Relaxed structures: NiIn3

In NiIn3, one In atom in 24 (6-fold site) was replaced by Cd or Pb. All runs used one cell of 32 atoms, in which the atoms and the lattice relaxed.

NiIn3 (P42/mnm), relaxed in HSE06:
{"group": "P4_2/mnm", "cell": {"a": 6.844, "c": 7.211}, "sites": [["In", "4c", 0, 0.5, 0], ["In", "8j", 0.1553, 0.8447, 0.2402], ["Ni", "4f", 0.1531, 0.1531, 0]]}

Cd substituting for In (6-fold site) in NiIn3 (P42/mnm), 1 in 24, relaxed in r2SCAN:
{"group": "C2/m", "cell": {"a": 13.615, "b": 14.426, "c": 9.609, "beta": 134.61}, "sites": [["Cd", "2d", 0, 0.5, 0.5], ["In", "2a", 0, 0, 0], ["In", "2b", 0, 0.5, 0], ["In", "2c", 0, 0, 0.5], ["In", "4g", 0, 0.2507, 0], ["In", "4h", 0, 0.2507, 0.5], ["In", "8j", 0.0931, 0.3818, 0.8402], ["In", "8j", 0.0948, 0.1213, 0.8435], ["In", "8j", 0.2488, 0.3713, 0.6555], ["In", "8j", 0.2499, 0.1303, 0.6563], ["Ni", "4i", 0.2462, 0, 0.1458], ["Ni", "4i", 0.2496, 0, 0.847], ["Ni", "8j", 0.0981, 0.2504, 0.3477]]}

Cd substituting for In (6-fold site) in NiIn3 (P42/mnm), 1 in 24, relaxed in PBEsol:
{"group": "C2/m", "cell": {"a": 13.531, "b": 14.304, "c": 9.565, "beta": 134.73}, "sites": [["Cd", "2d", 0, 0.5, 0.5], ["In", "2a", 0, 0, 0], ["In", "2b", 0, 0.5, 0], ["In", "2c", 0, 0, 0.5], ["In", "4g", 0, 0.2503, 0], ["In", "4h", 0, 0.2502, 0.5], ["In", "8j", 0.0914, 0.3804, 0.8382], ["In", "8j", 0.0945, 0.1227, 0.8436], ["In", "8j", 0.248, 0.3731, 0.655], ["In", "8j", 0.2498, 0.3714, 0.3428], ["Ni", "4i", 0.2467, 0, 0.1426], ["Ni", "4i", 0.2498, 0, 0.8517], ["Ni", "8j", 0.1025, 0.2499, 0.3521]]}

Cd substituting for In (6-fold site) in NiIn3 (P42/mnm), 1 in 24, relaxed in HSE06:
{"group": "C2/m", "cell": {"a": 13.675, "b": 14.303, "c": 9.664, "beta": 134.72}, "sites": [["Cd", "2d", 0, 0.5, 0.5], ["In", "2a", 0, 0, 0], ["In", "2b", 0, 0.5, 0], ["In", "2c", 0, 0, 0.5], ["In", "4g", 0, 0.2507, 0], ["In", "4h", 0, 0.2507, 0.5], ["In", "8j", 0.0938, 0.3813, 0.8413], ["In", "8j", 0.0954, 0.1217, 0.8441], ["In", "8j", 0.2487, 0.3717, 0.655], ["In", "8j", 0.25, 0.3704, 0.3448], ["Ni", "4i", 0.2455, 0, 0.1451], ["Ni", "4i", 0.2496, 0, 0.8465], ["Ni", "8j", 0.0978, 0.2503, 0.3476]]}

Pb substituting for In (6-fold site) in NiIn3 (P42/mnm), 1 in 24, relaxed in r2SCAN:
{"group": "C2/m", "cell": {"a": 13.725, "b": 14.478, "c": 9.648, "beta": 134.66}, "sites": [["In", "2a", 0, 0, 0], ["In", "2c", 0, 0, 0.5], ["In", "2d", 0, 0.5, 0.5], ["In", "4g", 0, 0.2527, 0], ["In", "4h", 0, 0.2516, 0.5], ["In", "8j", 0.0897, 0.1196, 0.8411], ["In", "8j", 0.1005, 0.3773, 0.8469], ["In", "8j", 0.2464, 0.1323, 0.6556], ["In", "8j", 0.2485, 0.1302, 0.3442], ["Ni", "4i", 0.2408, 0, 0.8432], ["Ni", "4i", 0.25, 0.5, 0.8466], ["Ni", "8j", 0.0969, 0.2516, 0.3465], ["Pb", "2b", 0, 0.5, 0]]}

Pb substituting for In (6-fold site) in NiIn3 (P42/mnm), 1 in 24, relaxed in PBEsol:
{"group": "C2/m", "cell": {"a": 13.622, "b": 14.345, "c": 9.582, "beta": 134.57}, "sites": [["In", "2a", 0, 0, 0], ["In", "2b", 0, 0.5, 0], ["In", "2c", 0, 0, 0.5], ["In", "4g", 0, 0.2515, 0], ["In", "4h", 0, 0.2527, 0.5], ["In", "8j", 0.0888, 0.1213, 0.837], ["In", "8j", 0.0999, 0.3757, 0.8532], ["In", "8j", 0.2462, 0.1305, 0.3361], ["In", "8j", 0.2487, 0.1284, 0.6538], ["Ni", "4i", 0.241, 0, 0.1338], ["Ni", "4i", 0.2496, 0, 0.8505], ["Ni", "8j", 0.1018, 0.2516, 0.3522], ["Pb", "2d", 0, 0.5, 0.5]]}

Pb substituting for In (6-fold site) in NiIn3 (P42/mnm), 1 in 24, relaxed in HSE06:
{"group": "C2/m", "cell": {"a": 13.766, "b": 14.39, "c": 9.688, "beta": 134.71}, "sites": [["In", "2a", 0, 0, 0], ["In", "2c", 0, 0, 0.5], ["In", "2d", 0, 0.5, 0.5], ["In", "4g", 0, 0.2525, 0], ["In", "4h", 0, 0.2513, 0.5], ["In", "8j", 0.0901, 0.1198, 0.8414], ["In", "8j", 0.1008, 0.3769, 0.8477], ["In", "8j", 0.2467, 0.1315, 0.655], ["In", "8j", 0.2487, 0.1299, 0.3447], ["Ni", "4i", 0.2402, 0, 0.8426], ["Ni", "4i", 0.2496, 0.5, 0.8457], ["Ni", "8j", 0.0967, 0.2514, 0.3462], ["Pb", "2b", 0, 0.5, 0]]}
